Relaxed structures: HfZrTiN2

In HfZrTiN2, every Ti atom was replaced by V, Cr or Mo. Each began in the structure of HfZrTiN2, and the atoms and the lattice relaxed within its symmetry.

HfZrTiN2 (Cm), relaxed in SOGGA (VASP):
{"group": "Cm", "cell": {"a": 10.007, "b": 4.575, "c": 6.15, "beta": 113.44}, "sites": [["Hf", "2a", 0.1709, 0.5, 0.096], ["Hf", "2a", 0.4837, 0.5, 0.7423], ["N", "2a", 0.0076, 0.5, 0.2571], ["N", "2a", 0.1697, 0, 0.0863], ["N", "2a", 0.3279, 0.5, 0.9102], ["N", "2a", 0.4963, 0, 0.7455], ["Ti", "2a", 0.1482, 0.5, 0.6003], ["Ti", "2a", 0.3523, 0, 0.3989], ["Zr", "2a", 0.0151, 0, 0.2605], ["Zr", "2a", 0.3284, 0, 0.9028]]}

HfZrVN2 (Cm), relaxed in PBEsol (GPAW):
{"group": "Cm", "cell": {"a": 9.923, "b": 4.567, "c": 6.096, "beta": 115.31}, "sites": [["Hf", "2a", 0.1772, 0.5, 0.1069], ["Hf", "2a", 0.4758, 0.5, 0.7285], ["N", "2a", 0.0084, 0.5, 0.2552], ["N", "2a", 0.1701, 0, 0.0861], ["N", "2a", 0.3283, 0.5, 0.9115], ["N", "2a", 0.4938, 0, 0.7467], ["V", "2a", 0.1401, 0.5, 0.6038], ["V", "2a", 0.3601, 0, 0.3957], ["Zr", "2a", 0.0229, 0, 0.2714], ["Zr", "2a", 0.3232, 0, 0.8942]]}

HfZrVN2 (Cm), relaxed in SOGGA (VASP):
{"group": "Cm", "cell": {"a": 9.889, "b": 4.556, "c": 6.072, "beta": 115.31}, "sites": [["Hf", "2a", 0.1767, 0.5, 0.106], ["Hf", "2a", 0.4761, 0.5, 0.7298], ["N", "2a", 0.0087, 0.5, 0.2562], ["N", "2a", 0.1701, 0, 0.086], ["N", "2a", 0.3278, 0.5, 0.9106], ["N", "2a", 0.4946, 0, 0.7462], ["V", "2a", 0.1402, 0.5, 0.604], ["V", "2a", 0.3601, 0, 0.3955], ["Zr", "2a", 0.0228, 0, 0.2724], ["Zr", "2a", 0.3229, 0, 0.8932]]}

HfZrMoN2 (Cm), relaxed in PBEsol (GPAW):
{"group": "Cm", "cell": {"a": 9.849, "b": 4.51, "c": 6.306, "beta": 113.83}, "sites": [["Hf", "2a", 0.1792, 0.5, 0.1064], ["Hf", "2a", 0.4766, 0.5, 0.7302], ["Mo", "2a", 0.1427, 0.5, 0.591], ["Mo", "2a", 0.3572, 0, 0.4088], ["N", "2a", 0.0037, 0.5, 0.239], ["N", "2a", 0.1661, 0, 0.0769], ["N", "2a", 0.3325, 0.5, 0.921], ["N", "2a", 0.4984, 0, 0.7625], ["Zr", "2a", 0.0227, 0, 0.2709], ["Zr", "2a", 0.321, 0, 0.8933]]}

HfZrMoN2 (Cm), relaxed in SOGGA (VASP):
{"group": "Cm", "cell": {"a": 9.819, "b": 4.5, "c": 6.287, "beta": 113.76}, "sites": [["Hf", "2a", 0.1784, 0.5, 0.1048], ["Hf", "2a", 0.477, 0.5, 0.7319], ["Mo", "2a", 0.1431, 0.5, 0.5908], ["Mo", "2a", 0.357, 0, 0.409], ["N", "2a", 0.0038, 0.5, 0.2389], ["N", "2a", 0.1657, 0, 0.0764], ["N", "2a", 0.3325, 0.5, 0.9208], ["N", "2a", 0.4993, 0, 0.7628], ["Zr", "2a", 0.0226, 0, 0.2719], ["Zr", "2a", 0.3207, 0, 0.8925]]}

HfZrVN2 (Cm), held on the lattice of HfZrTiN2, relaxed in r2SCAN (VASP):
{"group": "Cm", "cell": {"a": 10.099, "b": 4.642, "c": 6.183, "beta": 114.04}, "sites": [["Hf", "2a", 0.1751, 0.5, 0.1019], ["Hf", "2a", 0.4778, 0.5, 0.7325], ["N", "2a", 0.01, 0.5, 0.2543], ["N", "2a", 0.1702, 0, 0.0874], ["N", "2a", 0.3268, 0.5, 0.9073], ["N", "2a", 0.4948, 0, 0.7495], ["V", "2a", 0.1376, 0.5, 0.6012], ["V", "2a", 0.363, 0, 0.3985], ["Zr", "2a", 0.021, 0, 0.2713], ["Zr", "2a", 0.3237, 0, 0.8962]]}

HfZrVN2 (Cm), held on the lattice of HfZrTiN2, relaxed in PBEsol (GPAW):
{"group": "Cm", "cell": {"a": 10.036, "b": 4.588, "c": 6.166, "beta": 113.49}, "sites": [["Hf", "2a", 0.1738, 0.5, 0.0988], ["Hf", "2a", 0.4803, 0.5, 0.7347], ["N", "2a", 0.0086, 0.5, 0.2565], ["N", "2a", 0.1713, 0, 0.09], ["N", "2a", 0.3267, 0.5, 0.9069], ["N", "2a", 0.4941, 0, 0.7459], ["V", "2a", 0.1391, 0.5, 0.6004], ["V", "2a", 0.3613, 0, 0.3991], ["Zr", "2a", 0.0185, 0, 0.2658], ["Zr", "2a", 0.3264, 0, 0.9018]]}

HfZrVN2 (Cm), held on the lattice of HfZrTiN2, relaxed in SOGGA (VASP):
{"group": "Cm", "cell": {"a": 10.007, "b": 4.575, "c": 6.15, "beta": 113.44}, "sites": [["Hf", "2a", 0.1731, 0.5, 0.0976], ["Hf", "2a", 0.4806, 0.5, 0.7363], ["N", "2a", 0.009, 0.5, 0.2577], ["N", "2a", 0.1713, 0, 0.0901], ["N", "2a", 0.3261, 0.5, 0.9057], ["N", "2a", 0.4948, 0, 0.7453], ["V", "2a", 0.1392, 0.5, 0.6005], ["V", "2a", 0.3614, 0, 0.3992], ["Zr", "2a", 0.0183, 0, 0.2665], ["Zr", "2a", 0.3262, 0, 0.9012]]}
